Monoclinic SrZnP from first principles

This crystal was derived from CaZnP (C2/m) by replacing Ca by Sr.

How was it computed?
Structure relaxed by HSE06 in our DFT code. Relaxed separately: r2SCAN (our DFT code) and the machine-learned potential PET-OMat-S.

Computing times, on virtual CPUs of a shared AMD EPYC server
Method | k-points | One run
HSE06 (our DFT code) | 7×7×5 | 41 s on 4 CPUs
r2SCAN (our DFT code) | 7×7×5 | 53 s on 1 CPU
SCAN (VASP) | 7×7×5 | not given
r2SCAN0 (our DFT code) | 4×4×3 | 57 s on 1 CPU
PET-OMat-S | n/a | under 1 s on 1 CPU
One run is the wall time to compute the 6-atom cell from scratch, at fixed geometry with those k-points, plus any analysis of its bands, orbitals and charges, which differs between methods. Semilocal runs correct the energies, forces and stresses of r2SCAN0 (our DFT code) for a coarse k-mesh, and a single run's time leaves them out.

The formation energy's elemental references include orthorhombic P.

Where are the atoms?
The crystal is monoclinic (C2/m). Its primitive cell in JSON:
{"lattice_angstrom": [[-2.1252, -0.9305, 5.0611], [2.1252, -0.9305, 5.0611], [0.0, 6.6511, 0.015]], "species": ["P", "P", "Sr", "Sr", "Zn", "Zn"], "fractional": [[0.1768, 0.1768, 0.7664], [0.8232, 0.8232, 0.2336], [0.1205, 0.1205, 0.2902], [0.8795, 0.8795, 0.7098], [0.3834, 0.3834, 0.066], [0.6166, 0.6166, 0.934]]}

What does the calculation predict?
Property | Method and value
Band gap (eV) | HSE06 gives 1.03, r2SCAN gives 0.79
Formation energy (eV/atom) | HSE06 gives −0.830, r2SCAN gives −0.886, PET-OMat-S gives −0.743
Volume per atom (Å³) | HSE06 gives 23.86, r2SCAN gives 23.65, PET-OMat-S gives 24.13
Bulk modulus (GPa) | PET-OMat-S gives 48

In HSE06 the gap is indirect. r2SCAN0 typically makes a semiconductor's gap 0.7 eV too wide. The hybrid r2SCAN0 in our DFT code disagrees on the band gap, giving 1.74 eV. All-electron LDA (VWN) in the program FLEUR disagrees on the band gap, giving 0.53 eV. mBEEF in the program VASP has no result, as its relaxation didn't settle in 14 steps.

What is known of its stability?
At 0 K, HSE06 finds no imaginary vibration at the zone centre.